Relaxed structures: AlH3

Biaxial strain was applied to AlH3 in the (010) plane. Positive strain is tensile. The atoms and the rest of the lattice relaxed, so that the only stress is the imposed one.

AlH3 (Pnnm), -1.5% biaxial strain in the (010) plane, relaxed in PBEsol (ABINIT):
{"group": "Pnnm", "cell": {"a": 5.344, "b": 7.414, "c": 5.665}, "sites": [["Al", "2c", 0, 0.5, 0], ["Al", "4g", 0.2108, 0.5878, 0.5], ["H", "2a", 0, 0, 0], ["H", "4g", 0.1044, 0.3613, 0.5], ["H", "4g", 0.18, 0.3039, 0], ["H", "8h", 0.2086, 0.5882, 0.1976]]}

AlH3 (Pnnm), -3% biaxial strain in the (010) plane, relaxed in PBEsol (ABINIT):
{"group": "Pnnm", "cell": {"a": 5.262, "b": 7.474, "c": 5.579}, "sites": [["Al", "2c", 0, 0.5, 0], ["Al", "4g", 0.2109, 0.59, 0.5], ["H", "2a", 0, 0, 0], ["H", "4g", 0.1082, 0.3628, 0.5], ["H", "4g", 0.1815, 0.3051, 0], ["H", "8h", 0.2139, 0.5889, 0.1951]]}

AlH3 (Pnnm), -4.5% biaxial strain in the (010) plane, relaxed in PBEsol (ABINIT):
{"group": "Pnnm", "cell": {"a": 5.181, "b": 7.533, "c": 5.492}, "sites": [["Al", "2c", 0, 0.5, 0], ["Al", "4g", 0.211, 0.5924, 0.5], ["H", "2a", 0, 0, 0], ["H", "4g", 0.1123, 0.3644, 0.5], ["H", "4g", 0.1839, 0.3066, 0], ["H", "8h", 0.2192, 0.5901, 0.1925]]}

AlH3 (Pnnm), -4.5% biaxial strain in the (010) plane, other dimensions held, relaxed in PBEsol (ABINIT):
{"group": "Pnnm", "cell": {"a": 5.181, "b": 7.355, "c": 5.492}, "sites": [["Al", "2c", 0, 0.5, 0], ["Al", "4g", 0.2104, 0.5923, 0.5], ["H", "2a", 0, 0, 0], ["H", "4g", 0.1127, 0.3613, 0.5], ["H", "4g", 0.192, 0.3104, 0], ["H", "8h", 0.2168, 0.5947, 0.1926]]}
